Relaxed structures: CdHg4Te5

In CdHg4Te5, one Te atom in 15 (site 4 of 5) was replaced by S or Sb. All runs used one cell of 30 atoms, in which the atoms and the lattice relaxed.

CdHg4Te5 (Cm), relaxed in PBEsol (VASP):
{"group": "Cm", "cell": {"a": 7.978, "b": 4.608, "c": 18.987, "beta": 98.1}, "sites": [["Cd", "2a", 0.0001, 0, 0], ["Hg", "2a", 0.1001, 0.5, 0.8005], ["Hg", "2a", 0.2001, 0, 0.6002], ["Hg", "2a", 0.3001, 0.5, 0.3998], ["Hg", "2a", 0.4, 0, 0.1998], ["Te", "2a", 0.0499, 0, 0.1497], ["Te", "2a", 0.1502, 0.5, 0.9507], ["Te", "2a", 0.2498, 0, 0.75], ["Te", "2a", 0.3498, 0.5, 0.5497], ["Te", "2a", 0.4498, 0, 0.3496]]}

S substituting for Te (site 4 of 5) in CdHg4Te5 (Cm), 1 in 15, relaxed in PBEsol (VASP):
30
Lattice="-6.863 3.9648 -0.0013 6.8608 3.9611 0.0027 -2.2924 -1.3235 -18.6862" pbc="T T T"
Te -4.571 2.646 -15.905
Te -0.005 2.628 -15.922
Te 4.56 2.643 -15.92
Hg -0.012 5.278 -14.979
Hg -2.289 1.316 -14.934
Hg 2.281 1.322 -14.932
Te -0.023 5.272 -12.157
Te -2.269 1.309 -12.127
Te 2.285 1.343 -12.125
Hg -6.836 3.937 -11.164
Hg -2.312 3.95 -11.163
Hg 2.275 3.999 -11.161
Te -6.831 3.94 -8.353
Te -2.325 3.942 -8.352
Te 2.281 4.002 -8.35
Hg -0.006 2.637 -7.449
Hg 4.567 2.639 -7.448
Hg -4.578 2.642 -7.231
S -4.575 2.643 -4.654
Te 0.002 2.642 -4.649
Te 4.575 2.643 -4.647
Hg -2.435 1.409 -3.83
Hg -4.573 5.114 -3.83
Hg 0.144 5.368 -3.83
Te -2.31 1.337 -0.994
Te -4.574 5.259 -0.994
Te 0.017 5.294 -0.993
Cd -0.016 0.007 -0.052
Cd 2.285 3.945 -0.051
Cd -2.276 3.971 -0.034

Sb substituting for Te (site 4 of 5) in CdHg4Te5 (Cm), 1 in 15, relaxed in PBEsol (VASP):
30
Lattice="-6.9138 3.992 -0.0232 6.9135 3.9915 0.0464 -2.3991 -1.3851 -18.7126" pbc="T T T"
Te -4.685 2.617 -15.918
Te -0.072 2.622 -15.887
Te -2.375 6.61 -15.887
Hg -2.385 1.289 -14.983
Hg -4.686 5.274 -14.983
Hg -0.08 5.276 -14.948
Te -2.372 1.305 -12.167
Te -4.665 5.278 -12.167
Te -0.052 5.292 -12.134
Hg -0.075 -0.028 -11.22
Hg 2.242 3.941 -11.197
Hg -2.361 3.959 -11.204
Te -0.038 -0.019 -8.414
Te -2.349 3.967 -8.397
Te 2.269 3.968 -8.391
Hg -4.666 2.628 -7.417
Hg -0.039 2.64 -7.434
Hg -2.342 6.63 -7.434
Sb -4.638 2.645 -4.692
Te -0.021 2.642 -4.622
Te 4.582 2.653 -4.599
Hg -2.418 1.366 -3.791
Hg -4.635 5.206 -3.791
Hg 0.029 5.339 -3.784
Te -2.277 1.326 -0.937
Te 2.314 1.357 -0.913
Te -0.002 5.321 -0.921
Cd -6.889 3.984 -0.041
Cd -2.316 3.985 -0.028
Cd 2.31 4.017 0.005
